Monoclinic GaAl5N3P3 from first principles

The starting structure is that of AlN (P6_3mc), with 1/2 of the N replaced by P and 1/6 of the Al replaced by Ga in one ordered arrangement.

How was it computed?
PBEsol: plane-wave DFT (VASP), gave the structure
PBE0@PBE: hybrid DFT (GPAW), at the PBEsol geometry
MACE-MPA-0: machine-learned potential, relaxed for itself

Computing times, on virtual CPUs of a shared server
Method | k-points | One run
PBEsol (VASP) | 8×8×3 | not given
r2SCAN (VASP) | 8×8×3 | not given
PBE0@PBE (GPAW) | 4×4×2 | 3.6 min on 4 CPUs
MACE-MPA-0 | n/a | under 1 s on 1 CPU
One run is the wall time to compute the 12-atom cell from scratch, at fixed geometry with those k-points, plus any analysis of its bands, orbitals and charges, which differs between methods.

The formation energy's elemental references include orthorhombic P.

Where are the atoms?
The crystal is monoclinic (Cm). Its primitive cell in POSCAR format:
GaAl5N3P3
1.0
0.9289 -3.3519 0
5.5827 3.3518 -0.0002
-2.3809 -0.6598 8.1399
N Al P Ga
3 5 3 1
Direct
0.9301 0.8602 0.7565
0.6452 0.2904 0.6994
0.3206 0.6412 0.978
0.3704 0.7407 0.2167
0.0552 0.1104 0.6536
0.4361 0.8721 0.8685
0.7409 0.4819 0.9199
0.1101 0.2202 0.2324
0.2761 0.5522 0.4276
0.974 0.948 0.3552
0.6099 0.2197 0.0617
0.7714 0.5429 0.5905

Ga has 2 N at 2.05 to 2.08 and 2 P at 2.24 Å.

What does the calculation predict?
Property | Method and value
Band gap (eV) | PBEsol gives 0.34, PBE0@PBE gives 1.72
Formation energy (eV/atom) | PBEsol gives −0.677, MACE-MPA-0 gives −0.705
Volume per atom (Å³) | PBEsol gives 14.81, MACE-MPA-0 gives 15.05
Bulk modulus (GPa) | MACE-MPA-0 gives 109
Harmonic-mean electron mass (m_e) | PBEsol gives 0.264

In PBEsol the gap is direct; the valence edge is mainly P p.

What is known of its stability?
At 0 K, MACE-MPA-0 finds no imaginary vibration in a supercell of 24 atoms.